Orthorhombic TaV4Pd from first principles

TaV4Pd was modelled from V5Pd (Cmmm) by replacing 20% of the V by Ta in an ordered pattern.

The geometry is from r2SCAN (VASP, 500 eV cutoff) under symmetry constraints. Values from PBEsol (VASP), the machine-learned potential MACE-MPA-0 and optPBE-vdW (VASP) follow a separate relaxation.

Computing times, on virtual CPUs of a shared Intel Xeon server
Method | k-points | One run
r2SCAN (VASP) | 9×9×12 | 3 min on 4 CPUs
PBEsol (VASP) | 9×9×12 | 2.4 min on 2 CPUs
optPBE-vdW (VASP) | 9×9×12 | 2.5 min on 4 CPUs
MACE-MPA-0 | n/a | under 1 s on 1 CPU
One run is the wall time to compute the 6-atom cell from scratch, at fixed geometry with those k-points, plus any analysis of its bands, orbitals and charges, which differs between methods.

optPBE-vdW is a nonlocal van der Waals functional whose exchange was fitted to molecular dimers. The density of states is a broadened average over interpolated bands, and can be 20% or more from the value at the Fermi level itself.

Formation energy (eV/atom): r2SCAN gives −0.076, PBEsol gives −0.078, MACE-MPA-0 gives −0.071, optPBE-vdW gives −0.070
Volume per atom (Å³): r2SCAN gives 14.37, PBEsol gives 14.04, MACE-MPA-0 gives 14.65, optPBE-vdW gives 14.64
Bulk modulus (GPa): MACE-MPA-0 gives 154
Density of states within 0.4 eV of E_F (states/eV per atom): r2SCAN gives 0.93, PBEsol gives 0.98, optPBE-vdW gives 1.05

It has no band gap in r2SCAN, and the states at the Fermi level are mainly V d.

At 0 K, MACE-MPA-0 finds no imaginary vibration in a supercell of 12 atoms. Its r2SCAN energy of mixing from V5Pd and Ta5Pd in the Cmmm structure is +23 meV/atom.

Orthorhombic, Cmmm (No. 65), with a = 4.480 Å, b = 12.543 Å, c = 3.068 Å
Ta 2a (0, 0, 0)
V 4i (0, 0.3216, 0), 4j (0, 0.1710, 1/2)
Pd 2c (0, 1/2, 1/2)